Relaxed structures: Ge5SiC2

In Ge5SiC2, a fraction x of the Ge atoms was replaced by Sn. Every composition used one cell of 8 atoms with 5 of these sites, and the atoms and the lattice relaxed.

Ge5SiC2 (Pm), relaxed in r2SCAN (VASP):
{"group": "Pm", "cell": {"a": 5.988, "b": 3.591, "c": 6.373, "beta": 90.57}, "sites": [["C", "1b", 0.4587, 0.5, 0.1117], ["C", "1b", 0.5423, 0.5, 0.8862], ["Ge", "1a", 0.4423, 0, 0.7128], ["Ge", "1a", 0.5537, 0, 0.2874], ["Ge", "1a", 0.9621, 0, 0.3278], ["Ge", "1b", 0.1236, 0.5, 0.1459], ["Ge", "1b", 0.8779, 0.5, 0.8479], ["Si", "1a", 0.0394, 0, 0.6803]]}

Ge5SiC2 (Pm), relaxed in PBEsol (VASP):
{"group": "Pm", "cell": {"a": 5.98, "b": 3.557, "c": 6.39, "beta": 90.74}, "sites": [["C", "1b", 0.4591, 0.5, 0.1095], ["C", "1b", 0.5421, 0.5, 0.8883], ["Ge", "1a", 0.446, 0, 0.7138], ["Ge", "1a", 0.5496, 0, 0.2867], ["Ge", "1a", 0.9601, 0, 0.3285], ["Ge", "1b", 0.1264, 0.5, 0.1432], ["Ge", "1b", 0.8749, 0.5, 0.8491], ["Si", "1a", 0.0418, 0, 0.6808]]}

Sn2Ge3SiC2 (Pm), relaxed in PBEsol (VASP):
{"group": "Pm", "cell": {"a": 6.168, "b": 3.654, "c": 6.883, "beta": 90.37}, "sites": [["C", "1b", 0.4607, 0.5, 0.9032], ["C", "1b", 0.5559, 0.5, 0.0978], ["Ge", "1a", 0.5258, 0, 0.7292], ["Ge", "1b", 0.1381, 0.5, 0.8743], ["Ge", "1b", 0.8793, 0.5, 0.1374], ["Si", "1a", 0.03, 0, 0.3032], ["Sn", "1a", 0.458, 0, 0.2916], ["Sn", "1a", 0.9523, 0, 0.6633]]}

Sn3Ge2SiC2 (Pm), unstable to distortion according to a learned potential, relaxed in PBEsol (VASP):
{"group": "Pm", "cell": {"a": 6.367, "b": 3.792, "c": 6.956, "beta": 90.32}, "sites": [["C", "1b", 0.4589, 0.5, 0.1005], ["C", "1b", 0.5379, 0.5, 0.9066], ["Ge", "1a", 0.5289, 0, 0.2728], ["Ge", "1b", 0.1495, 0.5, 0.1461], ["Si", "1a", 0.0395, 0, 0.6758], ["Sn", "1a", 0.4516, 0, 0.7125], ["Sn", "1a", 0.952, 0, 0.3227], ["Sn", "1b", 0.8817, 0.5, 0.863]]}

Sn4GeSiC2 (Pm), relaxed in PBEsol (VASP):
{"group": "Pm", "cell": {"a": 6.421, "b": 3.882, "c": 7.093, "beta": 90.71}, "sites": [["C", "1b", 0.4505, 0.5, 0.9081], ["C", "1b", 0.5355, 0.5, 0.0962], ["Ge", "1b", 0.1418, 0.5, 0.8633], ["Si", "1a", 0.0392, 0, 0.3198], ["Sn", "1a", 0.448, 0, 0.2801], ["Sn", "1a", 0.5312, 0, 0.7195], ["Sn", "1a", 0.975, 0, 0.6714], ["Sn", "1b", 0.8789, 0.5, 0.1416]]}

Sn5SiC2 (Pm), unstable to distortion according to a learned potential, relaxed in PBEsol (VASP):
{"group": "Pm", "cell": {"a": 6.654, "b": 3.871, "c": 7.271, "beta": 90.23}, "sites": [["C", "1b", 0.4678, 0.5, 0.916], ["C", "1b", 0.5364, 0.5, 0.1031], ["Si", "1a", 0.0491, 0, 0.307], ["Sn", "1a", 0.4504, 0, 0.2832], ["Sn", "1a", 0.5321, 0, 0.7264], ["Sn", "1a", 0.9573, 0, 0.6444], ["Sn", "1b", 0.14, 0.5, 0.8661], ["Sn", "1b", 0.8671, 0.5, 0.1538]]}
